Relaxed structures: Ti2Sn3SSe9

One point defect at a time was put into Ti2Sn3SSe9: Se vacancy (site 7 of 9); S-on-Se antisite (site 8 of 9); Sn vacancy (site 2 of 3). The perfect cell has 30 atoms. Its lattice was held, and the atoms relaxed.

Ti2Sn3SSe9 (P1), relaxed in rVV10:
30
Lattice="-6.8286 1.8808 0.288 0 7.5231 0 0.8687 3.7615 -14.7086" pbc="T T T"
Se -1.604 7.523 -13.493
Se -1.604 11.285 -13.493
Se -5.02 7.524 -12.659
Se -5.02 11.285 -12.659
Sn -0.709 5.642 -11.715
Sn -0.709 9.403 -11.715
Se -3.091 5.643 -10.26
Se -3.091 9.404 -10.26
Se 0.094 3.761 -9.841
Se 0.094 7.522 -9.841
Ti -2.234 3.761 -8.624
Ti -2.234 7.523 -8.624
Se -4.601 3.761 -7.596
Se -4.601 7.522 -7.596
Se -1.368 5.642 -7.044
Se -1.368 9.403 -7.044
Sn -3.861 5.642 -5.682
Sn -3.861 9.404 -5.682
Se -6.203 5.642 -4.249
Se -6.203 9.404 -4.249
S -3.048 3.762 -3.968
S -3.048 7.524 -3.968
Ti -5.089 3.76 -2.743
Ti -5.089 7.521 -2.743
Se -0.711 1.882 -1.902
Se -0.711 5.644 -1.902
Se -4.317 1.881 -1.12
Se -4.317 5.642 -1.12
Sn -6.788 5.643 0.238
Sn -6.788 9.405 0.238

A neutral Se vacancy (site 7 of 9) in Ti2Sn3SSe9 (P1), 30-atom cell, relaxed in rVV10:
29
Lattice="-6.8286 1.8808 0.288 0 7.5231 0 0.8687 3.7615 -14.7086" pbc="T T T"
Se -1.614 7.486 -13.488
Se -1.651 11.323 -13.48
Se -4.925 7.486 -12.667
Se -5.074 11.308 -12.644
Sn -0.496 5.638 -11.864
Sn -0.773 9.404 -11.745
Se -3.019 9.401 -10.144
Se -0.014 3.813 -9.915
Se -0.009 7.462 -9.911
Ti -2.07 3.568 -8.391
Ti -2.064 7.724 -8.387
Se -4.493 3.818 -7.78
Se -4.479 7.471 -7.762
Se -1.327 5.638 -7.171
Se -1.214 9.412 -6.836
Sn -3.969 5.642 -5.714
Sn -4.082 9.401 -5.681
Se -6.245 5.647 -4.23
Se -6.321 9.393 -4.153
S -3.122 3.768 -4.002
S -3.125 7.519 -3.996
Ti -5.105 3.768 -2.748
Ti -5.093 7.547 -2.722
Se -0.748 1.899 -1.869
Se -0.77 5.621 -1.895
Se -4.328 1.88 -1.123
Se -4.322 5.639 -1.107
Sn -6.75 5.66 0.197
Sn -6.804 9.382 0.177

A neutral S-on-Se antisite (site 8 of 9) in Ti2Sn3SSe9 (P1), 30-atom cell, relaxed in rVV10:
30
Lattice="-6.8286 1.8808 0.288 0 7.5231 0 0.8687 3.7615 -14.7086" pbc="T T T"
Se -1.636 7.546 -13.495
Se -1.582 11.261 -13.52
Se -5.036 7.548 -12.675
Se -4.995 11.26 -12.692
Sn -0.746 5.637 -11.735
Sn -0.678 9.405 -11.722
Se -3.101 5.638 -10.259
Se -3.075 9.407 -10.259
Se 0.098 3.772 -9.854
Se 0.094 7.51 -9.855
Ti -2.231 3.748 -8.617
Ti -2.223 7.548 -8.621
Se -4.597 3.766 -7.588
Se -4.594 7.517 -7.59
Se -1.349 5.643 -7.051
Se -1.39 9.402 -7.028
Sn -3.821 5.645 -5.676
Sn -3.928 9.404 -5.651
Se -6.177 5.642 -4.264
Se -6.201 9.411 -4.19
S -3.038 3.758 -3.966
S -3.048 7.532 -3.962
Ti -5.043 3.832 -2.68
Ti -5.061 7.426 -2.684
Se -0.697 1.873 -1.914
Se -0.706 5.657 -1.911
S -4.446 5.641 -1.186
Se -4.287 1.881 -1.121
Sn -0.028 3.763 -0.065
Sn -6.746 1.884 0.228

A neutral Sn vacancy (site 2 of 3) in Ti2Sn3SSe9 (P1), 30-atom cell, relaxed in rVV10:
29
Lattice="-6.8286 1.8808 0.288 0 7.5231 0 0.8687 3.7615 -14.7086" pbc="T T T"
Sn -5.582 5.542 -14.221
Se -1.498 7.522 -13.468
Se -1.384 11.325 -13.456
Se -4.9 7.62 -12.718
Se -4.843 11.14 -12.591
Sn -0.585 5.654 -11.647
Sn -0.604 9.382 -11.642
Se -2.983 5.611 -10.271
Se -2.972 9.341 -10.263
Se 0.209 3.741 -9.8
Se 0.226 7.495 -9.758
Ti -2.182 3.701 -8.542
Ti -2.19 7.473 -8.499
Se -4.536 3.825 -7.66
Se -4.525 7.281 -7.572
Se -1.367 5.579 -7.073
Se -1.374 9.355 -7.031
Sn -4.253 9.344 -5.771
S -3.392 3.886 -4.334
Se -6.422 9.305 -4.24
Se 0.104 3.623 -4.08
S -3.334 7.55 -4.097
Ti -5.067 3.746 -2.897
Ti -5.114 7.546 -2.73
Se -0.848 2.264 -2.299
Se -0.733 5.973 -1.752
Se -4.28 1.924 -1.171
Se -4.321 5.62 -1.184
Sn -6.788 5.711 0.137
